Relaxed structures: TiNiSn

Biaxial strain was applied to TiNiSn in the (001) plane. Positive strain is tensile. The atoms and the rest of the lattice relaxed, so that the only stress is the imposed one.

TiNiSn (F-43m), +0.75% biaxial strain in the (001) plane, relaxed in PBE (VASP):
{"group": "I-4m2", "cell": {"a": 4.238, "c": 5.918}, "sites": [["Ni", "2c", 0, 0.5, 0.25], ["Sn", "2b", 0, 0, 0.5], ["Ti", "2a", 0, 0, 0]]}

TiNiSn (F-43m), +1.5% biaxial strain in the (001) plane, relaxed in PBE (VASP):
{"group": "I-4m2", "cell": {"a": 4.269, "c": 5.89}, "sites": [["Ni", "2d", 0, 0.5, 0.75], ["Sn", "2b", 0, 0, 0.5], ["Ti", "2a", 0, 0, 0]]}

TiNiSn (F-43m), +2.25% biaxial strain in the (001) plane, relaxed in PBE (VASP):
{"group": "I-4m2", "cell": {"a": 4.301, "c": 5.862}, "sites": [["Ni", "2d", 0, 0.5, 0.75], ["Sn", "2b", 0, 0, 0.5], ["Ti", "2a", 0, 0, 0]]}

TiNiSn (F-43m), +2.25% biaxial strain in the (001) plane, other dimensions held, relaxed in PBE (VASP):
{"group": "I-4m2", "cell": {"a": 4.301, "c": 5.949}, "sites": [["Ni", "2d", 0, 0.5, 0.75], ["Sn", "2b", 0, 0, 0.5], ["Ti", "2a", 0, 0, 0]]}
